Crystal record: Sm6TaO12 (R-3)

Sm6TaO12 was derived from Y6TaO12 (R-3) by replacing Y by Gd, then replacing Gd by Sm.

Method
The geometry is from PBEsol (VASP, 520 eV cutoff) under symmetry constraints. Values from the machine-learned potential SevenNet-l3i5 and r2SCAN (VASP) follow a separate relaxation.

Computing times, on virtual CPUs of a shared Intel Xeon server
Method | k-points | One run
PBEsol (VASP) | 5×5×5 | 28 min on 16 CPUs
TM (VASP) | 5×5×5 | 43 min on 16 CPUs
r2SCAN (VASP) | 5×5×5 | 59 min on 16 CPUs
SevenNet-l3i5 | n/a | 1.4 s on 1 CPU
One run is the wall time to compute the 19-atom cell from scratch, at fixed geometry with those k-points, plus any analysis of its bands, orbitals and charges, which differs between methods.

PBEsol often misses the gap of magnetic compounds like this one. PBEsol: Without U the 4f levels lie too near the Fermi level. r2SCAN: Without U the 4f levels lie too near the Fermi level. The spins were started parallel, and another order may lie lower.

Properties
Method | Formation energy (eV/atom) | Spin moment per atom (μB) | Volume per atom (Å³) | Bulk modulus (GPa)
PBEsol | −3.197 | 1.53 | 13.96 | n/a
SevenNet-l3i5 | −3.293 | n/a | 14.88 | 132
r2SCAN | −3.463 | 1.53 | 14.28 | n/a

It has no band gap in PBEsol.

Stability
At 0 K, SevenNet-l3i5 finds no imaginary vibration at the zone centre.

Structure
data_Sm6TaO12
_symmetry_space_group_name_H-M 'R-3'
_symmetry_Int_Tables_number 148
_cell_length_a 9.864
_cell_length_b 9.864
_cell_length_c 9.443
_cell_angle_alpha 90
_cell_angle_beta 90
_cell_angle_gamma 120
loop_
_atom_site_label
_atom_site_fract_x
_atom_site_fract_y
_atom_site_fract_z
O1 0.1072 0.6317 0.0693
O2 0.1915 0.0427 0.1095
Sm1 0.1241 0.4089 0.0146
Ta1 0 0 0

Sm has 7 O at 2.22 to 2.56 Å; Ta has 6 O at 2.00 Å.